Relaxed structures: NaLi2CuTiSe4

Biaxial strain was applied to NaLi2CuTiSe4 in the (001) plane. Positive strain is tensile. Indices refer to the conventional cell of the ordered crystal (P-42m). The atoms and the rest of the lattice relaxed, so that the only stress is the imposed one.

NaLi2CuTiSe4 (P-42m), -1% biaxial strain in the (001) plane, relaxed in PBE (VASP):
{"group": "P-42m", "cell": {"a": 6.228, "c": 5.78}, "sites": [["Cu", "1c", 0, 0, 0.5], ["Li", "2e", 0, 0.5, 0], ["Na", "1b", 0.5, 0.5, 0.5], ["Se", "4n", 0.2224, 0.2224, 0.7618], ["Ti", "1a", 0, 0, 0]]}

NaLi2CuTiSe4 (P-42m), -2% biaxial strain in the (001) plane, relaxed in PBE (VASP):
{"group": "P-42m", "cell": {"a": 6.165, "c": 5.818}, "sites": [["Cu", "1c", 0, 0, 0.5], ["Li", "2e", 0, 0.5, 0], ["Na", "1b", 0.5, 0.5, 0.5], ["Se", "4n", 0.2235, 0.2235, 0.7619], ["Ti", "1a", 0, 0, 0]]}

NaLi2CuTiSe4 (P-42m), -3% biaxial strain in the (001) plane, relaxed in PBE (VASP):
{"group": "P-42m", "cell": {"a": 6.102, "c": 5.859}, "sites": [["Cu", "1c", 0, 0, 0.5], ["Li", "2e", 0, 0.5, 0], ["Na", "1b", 0.5, 0.5, 0.5], ["Se", "4n", 0.2247, 0.2247, 0.7621], ["Ti", "1a", 0, 0, 0]]}

NaLi2CuTiSe4 (P-42m), -3% biaxial strain in the (001) plane, other dimensions held, relaxed in PBE (VASP):
{"group": "P-42m", "cell": {"a": 6.102, "c": 5.744}, "sites": [["Cu", "1c", 0, 0, 0.5], ["Li", "2e", 0, 0.5, 0], ["Na", "1b", 0.5, 0.5, 0.5], ["Se", "4n", 0.2258, 0.2258, 0.7612], ["Ti", "1a", 0, 0, 0]]}
